Relaxed structures: NbSSe

In NbSSe, every Nb atom was replaced by V, Ta or W. Each began in the structure of NbSSe, and the atoms and the lattice relaxed within its symmetry.

VSSe (P3m1), spin-polarized, relaxed in PBE+D3(BJ) (VASP):
{"group": "P3m1", "cell": {"a": 3.218, "c": 23.292}, "sites": [["S", "1a", 0, 0, 0.4368], ["S", "1a", 0, 0, 0.5615], ["S", "1b", "1/3", "2/3", 0.9367], ["S", "1c", "2/3", "1/3", 0.1856], ["Se", "1b", "1/3", "2/3", 0.0677], ["Se", "1c", "2/3", "1/3", 0.3167], ["Se", "1c", "2/3", "1/3", 0.6819], ["Se", "1c", "2/3", "1/3", 0.8202], ["V", "1a", 0, 0, 0.2456], ["V", "1a", 0, 0, 0.7513], ["V", "1a", 0, 0, 0.9971], ["V", "1b", "1/3", "2/3", 0.4991]]}

TaSSe (P3m1), relaxed in PBE+D3(BJ) (VASP):
{"group": "P3m1", "cell": {"a": 3.36, "c": 24.259}, "sites": [["S", "1a", 0, 0, 0.4358], ["S", "1a", 0, 0, 0.5633], ["S", "1b", "1/3", "2/3", 0.9347], ["S", "1c", "2/3", "1/3", 0.1835], ["Se", "1b", "1/3", "2/3", 0.0684], ["Se", "1c", "2/3", "1/3", 0.3173], ["Se", "1c", "2/3", "1/3", 0.6811], ["Se", "1c", "2/3", "1/3", 0.8218], ["Ta", "1a", 0, 0, 0.2458], ["Ta", "1a", 0, 0, 0.7516], ["Ta", "1a", 0, 0, 0.9972], ["Ta", "1b", "1/3", "2/3", 0.4994]]}

WSSe (P3m1), relaxed in PBE+D3(BJ) (VASP):
{"group": "P3m1", "cell": {"a": 3.221, "c": 24.942}, "sites": [["S", "1a", 0, 0, 0.4373], ["S", "1a", 0, 0, 0.5616], ["S", "1b", "1/3", "2/3", 0.9366], ["S", "1c", "2/3", "1/3", 0.1888], ["Se", "1b", "1/3", "2/3", 0.0671], ["Se", "1c", "2/3", "1/3", 0.3193], ["Se", "1c", "2/3", "1/3", 0.6786], ["Se", "1c", "2/3", "1/3", 0.8156], ["W", "1a", 0, 0, 0.2504], ["W", "1a", 0, 0, 0.7471], ["W", "1a", 0, 0, 0.9982], ["W", "1b", "1/3", "2/3", 0.4994]]}

VSSe (P3m1), held on the lattice of NbSSe, spin-polarized, relaxed in PBE+D3(BJ) (VASP):
{"group": "P3m1", "cell": {"a": 3.36, "c": 23.92}, "sites": [["S", "1a", 0, 0, 0.4395], ["S", "1a", 0, 0, 0.5593], ["S", "1b", "1/3", "2/3", 0.9391], ["S", "1c", "2/3", "1/3", 0.188], ["Se", "1b", "1/3", "2/3", 0.0645], ["Se", "1c", "2/3", "1/3", 0.3136], ["Se", "1c", "2/3", "1/3", 0.6854], ["Se", "1c", "2/3", "1/3", 0.8176], ["V", "1a", 0, 0, 0.2452], ["V", "1a", 0, 0, 0.7518], ["V", "1a", 0, 0, 0.9966], ["V", "1b", "1/3", "2/3", 0.4994]]}
